Relaxed structures: CaPdNiP2

A uniaxial stress strained CaPdNiP2 along [001]. Positive strain is tensile. The atoms and the rest of the lattice relaxed, so that the only stress is the imposed one.

CaPdNiP2 (I-4m2), +1.2% uniaxial strain along [001], relaxed in r2SCAN:
{"group": "I-4m2", "cell": {"a": 4.008, "c": 9.646}, "sites": [["Ca", "2a", 0, 0, 0], ["Ni", "2c", 0, 0.5, 0.25], ["P", "4e", 0, 0, 0.3838], ["Pd", "2d", 0, 0.5, 0.75]]}

CaPdNiP2 (I-4m2), +1.2% uniaxial strain along [001], relaxed in PBEsol:
{"group": "I-4m2", "cell": {"a": 3.978, "c": 9.583}, "sites": [["Ca", "2a", 0, 0, 0], ["Ni", "2c", 0, 0.5, 0.25], ["P", "4e", 0, 0, 0.3832], ["Pd", "2d", 0, 0.5, 0.75]]}

CaPdNiP2 (I-4m2), +1.2% uniaxial strain along [001], relaxed in HSE06:
{"group": "I-4m2", "cell": {"a": 4.019, "c": 9.556}, "sites": [["Ca", "2a", 0, 0, 0], ["Ni", "2c", 0, 0.5, 0.25], ["P", "4e", 0, 0, 0.3838], ["Pd", "2d", 0, 0.5, 0.75]]}

CaPdNiP2 (I-4m2), +2.4% uniaxial strain along [001], relaxed in r2SCAN:
{"group": "I-4m2", "cell": {"a": 3.993, "c": 9.76}, "sites": [["Ca", "2a", 0, 0, 0], ["Ni", "2c", 0, 0.5, 0.25], ["P", "4e", 0, 0, 0.3844], ["Pd", "2d", 0, 0.5, 0.75]]}

CaPdNiP2 (I-4m2), +2.4% uniaxial strain along [001], relaxed in PBEsol:
{"group": "I-4m2", "cell": {"a": 3.962, "c": 9.696}, "sites": [["Ca", "2a", 0, 0, 0], ["Ni", "2c", 0, 0.5, 0.25], ["P", "4e", 0, 0, 0.3838], ["Pd", "2d", 0, 0.5, 0.75]]}

CaPdNiP2 (I-4m2), +2.4% uniaxial strain along [001], relaxed in HSE06:
{"group": "I-4m2", "cell": {"a": 4.005, "c": 9.669}, "sites": [["Ca", "2a", 0, 0, 0], ["Ni", "2c", 0, 0.5, 0.25], ["P", "4e", 0, 0, 0.3843], ["Pd", "2d", 0, 0.5, 0.75]]}

CaPdNiP2 (I-4m2), +3.6% uniaxial strain along [001], relaxed in r2SCAN:
{"group": "I-4m2", "cell": {"a": 3.979, "c": 9.874}, "sites": [["Ca", "2a", 0, 0, 0], ["Ni", "2c", 0, 0.5, 0.25], ["P", "4e", 0, 0, 0.3849], ["Pd", "2d", 0, 0.5, 0.75]]}

CaPdNiP2 (I-4m2), +3.6% uniaxial strain along [001], relaxed in PBEsol:
{"group": "I-4m2", "cell": {"a": 3.947, "c": 9.81}, "sites": [["Ca", "2a", 0, 0, 0], ["Ni", "2c", 0, 0.5, 0.25], ["P", "4e", 0, 0, 0.3843], ["Pd", "2d", 0, 0.5, 0.75]]}

CaPdNiP2 (I-4m2), +3.6% uniaxial strain along [001], relaxed in HSE06:
{"group": "I-4m2", "cell": {"a": 3.99, "c": 9.783}, "sites": [["Ca", "2a", 0, 0, 0], ["Ni", "2c", 0, 0.5, 0.25], ["P", "4e", 0, 0, 0.385], ["Pd", "2d", 0, 0.5, 0.75]]}

CaPdNiP2 (I-4m2), +3.6% uniaxial strain along [001], other dimensions held, relaxed in r2SCAN:
{"group": "I-4m2", "cell": {"a": 4.024, "c": 9.874}, "sites": [["Ca", "2a", 0, 0, 0], ["Ni", "2c", 0, 0.5, 0.25], ["P", "4e", 0, 0, 0.3838], ["Pd", "2d", 0, 0.5, 0.75]]}

CaPdNiP2 (I-4m2), +3.6% uniaxial strain along [001], other dimensions held, relaxed in PBEsol:
{"group": "I-4m2", "cell": {"a": 3.994, "c": 9.81}, "sites": [["Ca", "2a", 0, 0, 0], ["Ni", "2c", 0, 0.5, 0.25], ["P", "4e", 0, 0, 0.3831], ["Pd", "2d", 0, 0.5, 0.75]]}

CaPdNiP2 (I-4m2), +3.6% uniaxial strain along [001], other dimensions held, relaxed in HSE06:
{"group": "I-4m2", "cell": {"a": 4.034, "c": 9.783}, "sites": [["Ca", "2a", 0, 0, 0], ["Ni", "2c", 0, 0.5, 0.25], ["P", "4e", 0, 0, 0.3841], ["Pd", "2d", 0, 0.5, 0.75]]}
